Trigonal Na3Fe3NiO8 from first principles

The starting structure is that of Li3Fe3NiO8 (R-3m), with Li replaced by Na.

How was it computed?
VASP relaxed the cell in PBEsol, with PBE PAW potentials (O, Na_pv, Fe, Ni), a 520 eV cutoff, Gaussian smearing of 0.1 eV. A copy was also relaxed with the machine-learned potential CHGNet 0.3.0.

Computing times, on virtual CPUs of a shared server
Method | k-points | One run
PBEsol (VASP) | 7×7×7 | 1.7 min on 16 CPUs
CHGNet 0.3.0 | n/a | under 1 s on 1 CPU
One run is the wall time to compute the 15-atom cell from scratch, at fixed geometry with those k-points, plus any analysis of its bands, orbitals and charges, which differs between methods.

PBEsol often misses the gap of magnetic compounds like this one. The spins were started parallel, and another order may lie lower. The k-mesh alone can make changes of about 3% in the density of states, so its trend here is hardly resolved.

What does the calculation predict?
Property | Method and value
Volume per atom (Å³) | CHGNet 0.3.0 gives 11.30

What is known of its stability?
At 0 K, CHGNet 0.3.0 finds it unstable against strain.

Where are the atoms?
The crystal is trigonal (R-3m). Its primitive cell in extended XYZ format, in Å:
15
Lattice="0 -3.2874 5.3036 2.847 1.6437 5.3036 -2.847 1.6437 5.3036" pbc="T T T"
O 0 0 11.629
O 1.408 0.813 6.282
O 0 -1.626 6.282
O 0 0 4.281
O -1.408 0.813 6.282
O -1.408 -0.813 9.629
O 0 1.626 9.629
O 1.408 -0.813 9.629
Na 1.423 0.822 2.652
Na 0 -1.644 2.652
Na -1.423 0.822 2.652
Fe -1.423 -0.822 5.304
Fe 0 1.644 5.304
Fe 1.423 -0.822 5.304
Ni 0 0 0